Relaxed structures: YZn2Ga2

Films of YZn2Ga2 with (100) faces were cut to different thicknesses. Each has the bulk's composition, and bare surfaces. Indices refer to the conventional cell of the ordered crystal (I4/mmm). The in-plane lattice was held at the bulk's, and all atoms relaxed.

YZn2Ga2 (I4/mmm), relaxed in PBEsol:
{"group": "I4/mmm", "cell": {"a": 4.046, "c": 10.722}, "sites": [["Ga", "4d", 0, 0.5, 0.25], ["Y", "2a", 0, 0, 0], ["Zn", "4e", 0, 0, 0.3906]]}

YZn2Ga2 (I4/mmm), relaxed in r2SCAN+D3(BJ)-ATM:
{"group": "I4/mmm", "cell": {"a": 4.055, "c": 10.753}, "sites": [["Ga", "4d", 0, 0.5, 0.25], ["Y", "2a", 0, 0, 0], ["Zn", "4e", 0, 0, 0.3904]]}

The (100) surface of YZn2Ga2 (I4/mmm), 6.1 Å film, relaxed in r2SCAN:
15
Lattice="10.7881 0 0 0 4.0742 0 0 0 17.0457" pbc="T T F"
Ga 2.932 0 6.229
Ga 7.856 0 6.229
Zn 1.282 2.037 6.382
Zn 9.506 2.037 6.382
Y 5.394 2.037 6.543
Y 0 0 8.523
Zn 4.168 0 8.523
Zn 6.62 0 8.523
Ga 2.675 2.037 8.523
Ga 8.113 2.037 8.523
Y 5.394 2.037 10.502
Zn 1.282 2.037 10.663
Zn 9.506 2.037 10.663
Ga 2.932 0 10.817
Ga 7.856 0 10.817

The (100) surface of YZn2Ga2 (I4/mmm), 6.1 Å film, relaxed in PBEsol:
15
Lattice="10.722 0 0 0 4.0457 0 0 0 17.0457" pbc="T T F"
Ga 2.925 0 6.238
Ga 7.797 0 6.238
Zn 1.268 2.023 6.392
Zn 9.454 2.023 6.392
Y 5.361 2.023 6.569
Y 0 0 8.523
Zn 4.145 0 8.523
Zn 6.577 0 8.523
Ga 2.651 2.023 8.523
Ga 8.071 2.023 8.523
Y 5.361 2.023 10.476
Zn 1.268 2.023 10.654
Zn 9.454 2.023 10.654
Ga 2.925 0 10.807
Ga 7.797 0 10.807

The (100) surface of YZn2Ga2 (I4/mmm), 6.1 Å film, relaxed in r2SCAN+D3(BJ)-ATM:
15
Lattice="10.7524 0 0 0 4.0549 0 0 0 17.0457" pbc="T T F"
Ga 2.922 0 6.238
Ga 7.83 0 6.238
Zn 1.276 2.027 6.385
Zn 9.477 2.027 6.385
Y 5.376 2.027 6.542
Y 0 0 8.523
Zn 4.155 0 8.523
Zn 6.597 0 8.523
Ga 2.663 2.027 8.523
Ga 8.089 2.027 8.523
Y 5.376 2.027 10.503
Zn 1.276 2.027 10.661
Zn 9.477 2.027 10.661
Ga 2.922 0 10.808
Ga 7.83 0 10.808

The (100) surface of YZn2Ga2 (I4/mmm), 8.1 Å film, relaxed in r2SCAN:
20
Lattice="10.7881 0 0 0 4.0742 0 0 0 19.0685" pbc="T T F"
Zn 1.274 2.037 6.29
Zn 9.514 2.037 6.29
Ga 2.957 0 6.352
Ga 7.831 0 6.352
Y 5.394 2.037 6.671
Y 0 0 8.289
Ga 2.713 2.037 8.374
Ga 8.075 2.037 8.374
Zn 4.188 0 8.67
Zn 6.6 0 8.67
Zn 1.206 2.037 10.399
Zn 9.582 2.037 10.399
Ga 2.681 0 10.695
Ga 8.107 0 10.695
Y 5.394 2.037 10.779
Y 0 0 12.397
Ga 2.437 2.037 12.717
Ga 8.351 2.037 12.717
Zn 4.12 0 12.778
Zn 6.668 0 12.778

The (100) surface of YZn2Ga2 (I4/mmm), 8.1 Å film, relaxed in PBEsol:
20
Lattice="10.722 0 0 0 4.0457 0 0 0 19.0685" pbc="T T F"
Zn 1.265 2.023 6.322
Zn 9.457 2.023 6.322
Ga 2.95 0 6.35
Ga 7.772 0 6.35
Y 5.361 2.023 6.703
Y 0 0 8.31
Ga 2.698 2.023 8.399
Ga 8.024 2.023 8.399
Zn 4.168 0 8.666
Zn 6.554 0 8.666
Zn 1.193 2.023 10.403
Zn 9.529 2.023 10.403
Ga 2.663 0 10.67
Ga 8.059 0 10.67
Y 5.361 2.023 10.759
Y 0 0 12.366
Zn 4.096 0 12.747
Zn 6.626 0 12.747
Ga 2.411 2.023 12.718
Ga 8.311 2.023 12.718

The (100) surface of YZn2Ga2 (I4/mmm), 8.1 Å film, relaxed in r2SCAN+D3(BJ)-ATM:
20
Lattice="10.7524 0 0 0 4.0549 0 0 0 19.0685" pbc="T T F"
Zn 1.269 2.027 6.297
Zn 9.484 2.027 6.297
Ga 2.946 0 6.361
Ga 7.806 0 6.361
Y 5.376 2.027 6.674
Y 0 0 8.296
Ga 2.702 2.027 8.379
Ga 8.05 2.027 8.379
Zn 4.175 0 8.673
Zn 6.577 0 8.673
Zn 1.201 2.027 10.396
Zn 9.552 2.027 10.396
Ga 2.674 0 10.69
Ga 8.078 0 10.69
Y 5.376 2.027 10.773
Y 0 0 12.394
Ga 2.43 2.027 12.707
Ga 8.323 2.027 12.707
Zn 4.107 0 12.771
Zn 6.645 0 12.771

The (100) surface of YZn2Ga2 (I4/mmm), 10.1 Å film, relaxed in r2SCAN:
25
Lattice="10.7881 0 0 0 4.0742 0 0 0 21.0914" pbc="T T F"
Ga 2.877 0 6.275
Ga 7.911 0 6.275
Zn 1.265 2.037 6.333
Zn 9.523 2.037 6.333
Y 5.394 2.037 6.578
Y 0 0 8.393
Ga 2.693 2.037 8.445
Ga 8.095 2.037 8.445
Zn 4.19 0 8.494
Zn 6.598 0 8.494
Ga 2.722 0 10.546
Ga 8.066 0 10.546
Zn 1.198 2.037 10.546
Y 5.394 2.037 10.546
Zn 9.59 2.037 10.546
Zn 4.19 0 12.598
Zn 6.598 0 12.598
Ga 2.693 2.037 12.647
Ga 8.095 2.037 12.647
Y 0 0 12.699
Y 5.394 2.037 14.513
Ga 2.877 0 14.816
Ga 7.911 0 14.816
Zn 1.265 2.037 14.758
Zn 9.523 2.037 14.758

The (100) surface of YZn2Ga2 (I4/mmm), 10.1 Å film, relaxed in PBEsol:
25
Lattice="10.722 0 0 0 4.0457 0 0 0 21.0914" pbc="T T F"
Ga 2.875 0 6.282
Ga 7.847 0 6.282
Zn 1.254 2.023 6.355
Zn 9.468 2.023 6.355
Y 5.361 2.023 6.614
Y 0 0 8.417
Zn 4.166 0 8.503
Zn 6.556 0 8.503
Ga 2.671 2.023 8.459
Ga 8.051 2.023 8.459
Ga 2.707 0 10.546
Ga 8.015 0 10.546
Zn 1.188 2.023 10.546
Y 5.361 2.023 10.546
Zn 9.534 2.023 10.546
Zn 4.166 0 12.588
Zn 6.556 0 12.588
Ga 2.671 2.023 12.633
Ga 8.051 2.023 12.633
Y 0 0 12.674
Y 5.361 2.023 14.477
Zn 1.254 2.023 14.737
Zn 9.468 2.023 14.737
Ga 2.875 0 14.809
Ga 7.847 0 14.809

The (100) surface of YZn2Ga2 (I4/mmm), 10.1 Å film, relaxed in r2SCAN+D3(BJ)-ATM:
25
Lattice="10.7524 0 0 0 4.0549 0 0 0 21.0914" pbc="T T F"
Ga 2.87 0 6.287
Ga 7.882 0 6.287
Zn 1.26 2.027 6.342
Zn 9.492 2.027 6.342
Y 5.376 2.027 6.585
Y 0 0 8.402
Zn 4.177 0 8.503
Zn 6.576 0 8.503
Ga 2.68 2.027 8.453
Ga 8.072 2.027 8.453
Ga 2.712 0 10.546
Ga 8.04 0 10.546
Zn 1.193 2.027 10.546
Y 5.376 2.027 10.546
Zn 9.56 2.027 10.546
Zn 4.177 0 12.589
Zn 6.576 0 12.589
Ga 2.68 2.027 12.638
Ga 8.072 2.027 12.638
Y 0 0 12.689
Y 5.376 2.027 14.507
Zn 1.26 2.027 14.749
Zn 9.492 2.027 14.749
Ga 2.87 0 14.804
Ga 7.882 0 14.804

The (100) surface of YZn2Ga2 (I4/mmm), 12.1 Å film, relaxed in r2SCAN:
30
Lattice="10.7881 0 0 0 4.0742 0 0 0 23.1142" pbc="T T F"
Ga 2.924 0 6.285
Ga 7.864 0 6.285
Zn 1.274 2.037 6.264
Zn 9.514 2.037 6.264
Y 5.394 2.037 6.6
Y 0 0 8.285
Ga 2.714 2.037 8.352
Ga 8.074 2.037 8.352
Zn 4.189 0 8.559
Zn 6.599 0 8.559
Zn 1.197 2.037 10.381
Zn 9.591 2.037 10.381
Ga 2.728 0 10.609
Ga 8.06 0 10.609
Y 5.394 2.037 10.634
Y 0 0 12.48
Ga 2.666 2.037 12.505
Ga 8.122 2.037 12.505
Zn 4.197 0 12.733
Zn 6.591 0 12.733
Zn 1.205 2.037 14.555
Zn 9.583 2.037 14.555
Ga 2.68 0 14.762
Ga 8.108 0 14.762
Y 5.394 2.037 14.829
Y 0 0 16.514
Zn 4.12 0 16.85
Zn 6.668 0 16.85
Ga 2.47 2.037 16.829
Ga 8.319 2.037 16.829

The (100) surface of YZn2Ga2 (I4/mmm), 12.1 Å film, relaxed in PBEsol:
30
Lattice="10.722 0 0 0 4.0457 0 0 0 23.1142" pbc="T T F"
Ga 2.916 0 6.302
Ga 7.806 0 6.302
Zn 1.263 2.023 6.312
Zn 9.459 2.023 6.312
Y 5.361 2.023 6.648
Y 0 0 8.331
Ga 2.696 2.023 8.393
Ga 8.026 2.023 8.393
Zn 4.168 0 8.571
Zn 6.554 0 8.571
Zn 1.186 2.023 10.405
Zn 9.536 2.023 10.405
Ga 2.71 0 10.603
Ga 8.013 0 10.603
Y 5.361 2.023 10.635
Y 0 0 12.48
Ga 2.652 2.023 12.511
Ga 8.071 2.023 12.511
Zn 4.175 0 12.709
Zn 6.547 0 12.709
Zn 1.193 2.023 14.543
Zn 9.529 2.023 14.543
Ga 2.665 0 14.721
Ga 8.057 0 14.721
Y 5.361 2.023 14.783
Y 0 0 16.467
Zn 4.098 0 16.802
Zn 6.624 0 16.802
Ga 2.445 2.023 16.812
Ga 8.277 2.023 16.812

The (100) surface of YZn2Ga2 (I4/mmm), 12.1 Å film, relaxed in r2SCAN+D3(BJ)-ATM:
30
Lattice="10.7524 0 0 0 4.0549 0 0 0 23.1142" pbc="T T F"
Ga 2.915 0 6.305
Ga 7.838 0 6.305
Zn 1.269 2.027 6.283
Zn 9.484 2.027 6.283
Y 5.376 2.027 6.614
Y 0 0 8.303
Ga 2.702 2.027 8.37
Ga 8.05 2.027 8.37
Zn 4.176 0 8.572
Zn 6.576 0 8.572
Zn 1.192 2.027 10.391
Zn 9.561 2.027 10.391
Ga 2.718 0 10.611
Ga 8.034 0 10.611
Y 5.376 2.027 10.636
Y 0 0 12.478
Ga 2.658 2.027 12.503
Ga 8.094 2.027 12.503
Zn 4.185 0 12.724
Zn 6.568 0 12.724
Zn 1.2 2.027 14.542
Zn 9.553 2.027 14.542
Ga 2.674 0 14.745
Ga 8.079 0 14.745
Y 5.376 2.027 14.811
Y 0 0 16.501
Zn 4.108 0 16.831
Zn 6.645 0 16.831
Ga 2.461 2.027 16.809
Ga 8.291 2.027 16.809
